Relaxed structures: In3GaP3As

Biaxial strain was applied to In3GaP3As in the (0001) plane. Positive strain is tensile. Indices refer to the conventional cell of the ordered crystal (R3m). The atoms and the rest of the lattice relaxed, so that the only stress is the imposed one.

In3GaP3As (R3m), -2% biaxial strain in the (0001) plane, relaxed in PBEsol (VASP):
{"group": "R3m", "cell": {"a": 4.033, "c": 40.945}, "sites": [["As", "3a", 0, 0, 0.9375], ["Ga", "3a", 0, 0, 0.4989], ["In", "3a", 0, 0, 0.0012], ["In", "3a", 0, 0, 0.2451], ["In", "3a", 0, 0, 0.7523], ["P", "3a", 0, 0, 0.183], ["P", "3a", 0, 0, 0.4415], ["P", "3a", 0, 0, 0.6905]]}

In3GaP3As (R3m), -1% biaxial strain in the (0001) plane, relaxed in PBEsol (VASP):
{"group": "R3m", "cell": {"a": 4.074, "c": 40.703}, "sites": [["As", "3a", 0, 0, 0.0628], ["Ga", "3a", 0, 0, 0.501], ["In", "3a", 0, 0, 0.2475], ["In", "3a", 0, 0, 0.7546], ["In", "3a", 0, 0, 0.9985], ["P", "3a", 0, 0, 0.3098], ["P", "3a", 0, 0, 0.5588], ["P", "3a", 0, 0, 0.8171]]}

In3GaP3As (R3m), +1% biaxial strain in the (0001) plane, relaxed in PBEsol (VASP):
{"group": "R3m", "cell": {"a": 4.156, "c": 40.237}, "sites": [["As", "3a", 0, 0, 0.0632], ["Ga", "3a", 0, 0, 0.5008], ["In", "3a", 0, 0, 0.247], ["In", "3a", 0, 0, 0.754], ["In", "3a", 0, 0, 0.998], ["P", "3a", 0, 0, 0.3102], ["P", "3a", 0, 0, 0.5593], ["P", "3a", 0, 0, 0.8174]]}

In3GaP3As (R3m), +2% biaxial strain in the (0001) plane, relaxed in PBEsol (VASP):
{"group": "R3m", "cell": {"a": 4.197, "c": 40.014}, "sites": [["As", "3a", 0, 0, 0.0634], ["Ga", "3a", 0, 0, 0.5007], ["In", "3a", 0, 0, 0.2469], ["In", "3a", 0, 0, 0.7537], ["In", "3a", 0, 0, 0.9978], ["P", "3a", 0, 0, 0.3105], ["P", "3a", 0, 0, 0.5596], ["P", "3a", 0, 0, 0.8175]]}

In3GaP3As (R3m), +2% biaxial strain in the (0001) plane, other dimensions held, relaxed in PBEsol (VASP):
{"group": "R3m", "cell": {"a": 4.197, "c": 40.472}, "sites": [["As", "3a", 0, 0, 0.0633], ["Ga", "3a", 0, 0, 0.5008], ["In", "3a", 0, 0, 0.247], ["In", "3a", 0, 0, 0.7539], ["In", "3a", 0, 0, 0.998], ["P", "3a", 0, 0, 0.3103], ["P", "3a", 0, 0, 0.5594], ["P", "3a", 0, 0, 0.8173]]}
